Computed properties of GaCuOS (R-3m)

GaCuOS was built from ScCuOS (R-3m) by replacing Sc by Ga.

How was it computed?
We optimised the atoms and lattice with plane-wave r2SCAN in our DFT code, keeping the symmetry. We then ran the hybrid HSE06 (our DFT code) on the result. For comparison we relaxed it with PBEsol (our DFT code) and the machine-learned potential MACE-MPA-0.

Computing times, on virtual CPUs of a shared AMD EPYC server
Method | k-points | One run
r2SCAN (our DFT code) | 12×12×12 | 1.7 min on 1 CPU
r2SCAN (VASP) | 12×12×12 | not given
PBEsol (our DFT code) | 12×12×12 | 68 s on 1 CPU
r2SCAN (our DFT code, second run) | 12×12×12 | 63 s on 1 CPU
HSE06 (our DFT code) | 11×11×11 | 44 s on 16 CPUs
MACE-MPA-0 | n/a | under 1 s on 1 CPU
One run is the wall time to compute the 8-atom cell from scratch, at fixed geometry with those k-points, plus any analysis of its bands, orbitals and charges, which differs between methods.

A machine-learned potential finds that this structure, once disturbed, distorts and gains at least 167 meV per atom. The formation energy's elemental references include the S8 molecule. HSE06 tends to make a metal's bands too wide and its moments too large, so a GGA is often nearer to measurement. The density of states is a broadened average over interpolated bands, and can be 20% or more from the value at the Fermi level itself.

What does the calculation predict?
Formation energy (eV/atom): r2SCAN gives −0.815, PBEsol gives −0.768, MACE-MPA-0 gives −0.760
Volume per atom (Å³): r2SCAN gives 12.79, PBEsol gives 12.69, MACE-MPA-0 gives 13.00
Density of states at E_F (states/eV per atom): r2SCAN gives 0.13, HSE06 gives 0.06, PBEsol gives 0.16
Highest phonon at Γ (cm⁻¹): PBEsol gives 529, MACE-MPA-0 gives 491

It has no band gap in r2SCAN, and the states at the Fermi level are mainly S p and Cu d. It has none in HSE06 either.

What is known of its stability?
At 0 K, PBEsol finds it unstable against strain.

Where are the atoms?
The crystal is trigonal (R-3m). Its primitive cell in extended XYZ format, in Å:
8
Lattice="1.7487 3.0289 0 -1.7487 3.0289 0 0 -2.0193 9.6611" pbc="T T T"
O 0 0 8.883
O 0 4.039 0.778
S 0 0 3.029
S 0 4.039 6.632
Ga 0 2.019 1.242
Ga 0 2.019 8.419
Cu 0 0 5.506
Cu 0 4.039 4.155